Trigonal Zr2InTe3 from first principles

Zr2InTe3 was built from Zr2InSe3 (P-3m1; itself made from InSn2Te3 by substitution) by replacing Se by Te.

Quantum ESPRESSO relaxed the cell in PBE, with SPMS 1.0 norm-conserving PBE pseudopotentials, cutoffs of 70 Ry for the orbitals and 280 Ry for the density, and Gaussian smearing of 0.1 eV. A copy was also relaxed with the machine-learned potential PET-OMat-S.

Computing times, on virtual CPUs of a shared server
Method | k-points | One run
PBE (Quantum ESPRESSO) | 11×11×3 | 2.1 min on 8 CPUs
TPSS (VASP) | 11×11×3 | not given
PET-OMat-S | n/a | under 1 s on 1 CPU
One run is the wall time to compute the 6-atom cell from scratch, at fixed geometry with those k-points, plus any analysis of its bands, orbitals and charges, which differs between methods.

A machine-learned potential finds that this structure, once disturbed, distorts and gains at least 71 meV per atom. The density of states is a broadened average over interpolated bands, and can be 20% or more from the value at the Fermi level itself.

The crystal is trigonal (P-3m1). Its primitive cell in JSON:
{"lattice_angstrom": [[4.2332, 0.0, 0.0], [-2.1166, 3.666, 0.0], [0.0, 0.0, 11.2308]], "species": ["Te", "Te", "Te", "Zr", "Zr", "In"], "fractional": [[0.3333, 0.6667, 0.2084], [0.6667, 0.3333, 0.7916], [0.0, 0.0, 0.5], [0.3333, 0.6667, 0.6328], [0.6667, 0.3333, 0.3672], [0.0, 0.0, 0.0]]}

Property | PBE | PET-OMat-S
Formation energy (eV/atom) | −0.591 | −0.608
Volume per atom (Å³) | 29.05 | 28.88
Bulk modulus (GPa) | n/a | 41
Density of states at E_F (states/eV per atom) | 0.48 | n/a

It has no band gap in PBE, and the states at the Fermi level are mainly Zr d.

At 0 K, PET-OMat-S finds it unstable, with imaginary vibration in a supercell of 24 atoms (down to 76i cm⁻¹).